MnCuSTe (R3m)

This crystal was derived from CdCuSTe (R3m; itself made from CdS by substitution) by replacing Cd by Mn.

How was it computed?
PBE: plane-wave DFT (Quantum ESPRESSO), gave the structure

Computing times, on virtual CPUs of a shared Intel Xeon (Granite Rapids) server
Method | k-points | One run
PBE (Quantum ESPRESSO) | 11×11×11 | 2.9 min on 8 CPUs
r2SCAN (our DFT code) | 11×11×11 | not given
One run is the wall time to compute the 4-atom cell from scratch, at fixed geometry with those k-points, plus any analysis of its bands, orbitals and charges, which differs between methods.

The density of states is a broadened average over interpolated bands, and can be 20% or more from the value at the Fermi level itself. The formation energy's elemental references include antiferromagnetic fcc Mn and the S8 molecule. The Fermi velocity is from interpolated bands, which at times puts it 10 to 20% too low. The spins were started parallel, and another order may lie lower.

Where are the atoms?
The crystal is trigonal (R3m). Its primitive cell in POSCAR format:
MnCuSTe
1.0
-3.9484 0 0
-1.9742 3.4194 0
1.9742 -1.1398 -6.6861
S Cu Mn Te
1 1 1 1
Direct
0.6312 0.6312 0.8936
0.9818 0.9818 0.9453
0.5196 0.5196 0.5588
0.1174 0.1174 0.3523

What does the calculation predict?
Property | PBE
Formation energy (eV/atom) | −0.214
Spin moment per atom (μB) | 1.00
Volume per atom (Å³) | 22.57
Density of states at E_F (states/eV per atom) | 0.51
Mean Fermi velocity (10⁵ m/s) | 3.6

It has no band gap in PBE. The machine-learned potential MACE-MPA-0 has no result, as it relaxes the crystal to another structure.